Relaxed structures: ScNbAs

In ScNbAs, every Sc atom was replaced by Ti, Zr or Hf. Each began in the structure of ScNbAs, and the atoms and the lattice relaxed within its symmetry.

TiNbAs (P4/nmm), relaxed in PBEsol:
{"group": "P4/nmm", "origin": 2, "cell": {"a": 3.732, "c": 7.058}, "sites": [["As", "2c", 0.25, 0.25, 0.285], ["Nb", "2a", 0.25, 0.75, 0], ["Ti", "2c", 0.25, 0.25, 0.6441]]}

ZrNbAs (P4/nmm), relaxed in PBEsol:
{"group": "P4/nmm", "origin": 2, "cell": {"a": 3.819, "c": 7.368}, "sites": [["As", "2c", 0.25, 0.25, 0.269], ["Nb", "2a", 0.25, 0.75, 0], ["Zr", "2c", 0.25, 0.25, 0.6425]]}

HfNbAs (P4/nmm), relaxed in PBEsol:
{"group": "P4/nmm", "origin": 2, "cell": {"a": 3.801, "c": 7.301}, "sites": [["As", "2c", 0.25, 0.25, 0.2726], ["Hf", "2c", 0.25, 0.25, 0.6424], ["Nb", "2a", 0.25, 0.75, 0]]}

TiNbAs (P4/nmm), held on the lattice of ScNbAs, relaxed in r2SCAN:
{"group": "P4/nmm", "origin": 2, "cell": {"a": 3.856, "c": 7.451}, "sites": [["As", "2c", 0.25, 0.25, 0.2817], ["Nb", "2a", 0.25, 0.75, 0], ["Ti", "2c", 0.25, 0.25, 0.6424]]}

TiNbAs (P4/nmm), held on the lattice of ScNbAs, relaxed in PBEsol:
{"group": "P4/nmm", "origin": 2, "cell": {"a": 3.825, "c": 7.37}, "sites": [["As", "2c", 0.25, 0.25, 0.2812], ["Nb", "2a", 0.25, 0.75, 0], ["Ti", "2c", 0.25, 0.25, 0.6435]]}
